C6H7BrO3 (P1)

C6H7BrO3 was built from C6H7FO3 (P1) by replacing F by Br.

Structure relaxed by HSE06+D3 in the program VASP. Also run on that structure: r2SCAN (our DFT code) and HLE17 (VASP). Relaxed separately: r2SCAN+D3(BJ) (our DFT code).

Computing times, on virtual CPUs of a shared AMD EPYC server
Method | k-points | One run
HSE06+D3 (VASP) | 3×3×3 | not given
r2SCAN+D3(BJ) (our DFT code) | 4×4×4 | 52 s on 1 CPU
r2SCAN (our DFT code) | 4×4×4 | 31 s on 1 CPU
HLE17 (VASP) | 4×4×4 | not given
TPSSh (VASP) | 3×2×2 | not given
HSE06+BSE (VASP) | 5×5×5 | not given
One run is the wall time to compute the 17-atom cell from scratch, at fixed geometry with those k-points, plus any analysis of its bands, orbitals and charges, which differs between methods. Semilocal runs correct the energies, forces and stresses of HSE06+D3 (VASP) for a coarse k-mesh, and a single run's time leaves them out. The time of a method with +BSE in its name includes its semilocal bands and screening, but not the run whose gap it borrows.

The formation energy's elemental references include the Br2 molecule and diamond-cubic C. HSE06+D3 (VASP): In tests on layered crystals, this functional mostly had a layer's own lattice within 1%, but put the layers 2 to 3% too far apart. HLE17 is the meta-GGA TPSS with its exchange raised by a quarter and its correlation halved, for band gaps. The HSE06+D3 k-mesh is coarse, which can put its gap about 0.05 eV off.

Triclinic, P1 (No. 1), with a = 5.598 Å, b = 5.656 Å, c = 6.143 Å, α = 69.9°, β = 69.7°, γ = 84.4°
H (0.140, 0.408, 0.924), (0.949, 0.424, 0.606), (0.858, 0.874, 0.384), (0.521, 0.986, 0.731), (0.707, 0.993, 0.042), (0.407, 0.557, 0.198), (0.584, 0.587, 0.380)
C (0.966, 0.513, 0.928), (0.889, 0.565, 0.696), (0.910, 0.845, 0.545), (0.671, 0.854, 0.760), (0.733, 0.823, 0.994), (0.595, 0.586, 0.200)
O (0.992, 0.746, 0.954), (0.761, 0.388, 0.141), (0.615, 0.602, 0.770)
Br (0.214, 0.053, 0.419)

Band gap (eV): HSE06+D3 gives 6.21, r2SCAN+D3(BJ) gives 4.96, r2SCAN gives 5.01, HLE17 gives 5.33
Formation energy (eV/atom): r2SCAN+D3(BJ) gives −0.269
Volume per atom (Å³): HSE06+D3 gives 10.07, r2SCAN+D3(BJ) gives 9.79
Harmonic-mean electron mass (m_e): r2SCAN+D3(BJ) gives 2.118, HLE17 gives 2.920
Long-wavelength refractive index: r2SCAN gives 1.59

In HSE06+D3 the gap is indirect. Excitons were added by the Bethe-Salpeter equation (HSE06+BSE, in VASP), on PBEsol bands moved rigidly to the gap of HSE06+D3. In tests, such excitons' binding energies lay up to 35% above those of published calculations. The ions are held still. In a polar crystal their screening weakens the real binding, at times severalfold if it is well under 1 eV. The equation's k-mesh and limited bands can put its refractive index 5% off, or 10% near the absorption edge. HSE06's gap is often 1 to 3 eV too narrow in a wide-gap crystal, and about 1 eV in a thin film, which puts the excitons too low by as much, and an index up to 15% too high. In HSE06+BSE, the lowest direct exciton's binding energy is 2.12 eV, the lowest bright exciton's energy is 4.78 eV and the mean refractive index at 589 nm is 1.72. The binding energy counts from the smallest direct gap, and that exciton is dark or weak.

At 0 K, rVV10 in our DFT code finds no imaginary vibration at the zone centre.